Relaxed structures: Cs2O

Films of Cs2O with (11-20) faces were cut to different thicknesses. Each has the bulk's composition, and bare surfaces. The in-plane lattice was held at the bulk's, and all atoms relaxed.

The (11-20) surface of Cs2O (R-3m), 4.2 Å film, relaxed in PBE (VASP):
6
Lattice="7.892 -0.0205 0 -2.2851 7.0222 0 0 0 15.1211" pbc="T T F"
Cs 0.732 2.174 6.199
Cs 4.875 4.828 6.199
O 0 0 7.562
O -1.143 3.511 7.559
Cs 6.017 1.317 8.922
Cs -0.41 5.685 8.922

The (11-20) surface of Cs2O (R-3m), 10.6 Å film, relaxed in PBE (VASP):
15
Lattice="7.892 -0.0205 0 -2.2851 7.0222 0 0 0 21.4846" pbc="T T F"
Cs 0.754 1.818 6.305
Cs 4.853 5.183 6.305
O -1.143 3.511 6.852
O 0 0 8.421
Cs 5.609 1.76 8.659
Cs -0.002 5.242 8.659
Cs 0.978 1.675 10.742
O -1.143 3.511 10.742
Cs 4.629 5.327 10.742
Cs 5.609 1.76 12.826
Cs -0.002 5.242 12.826
O 0 0 13.063
O -1.143 3.511 14.633
Cs 0.754 1.818 15.179
Cs 4.853 5.183 15.179
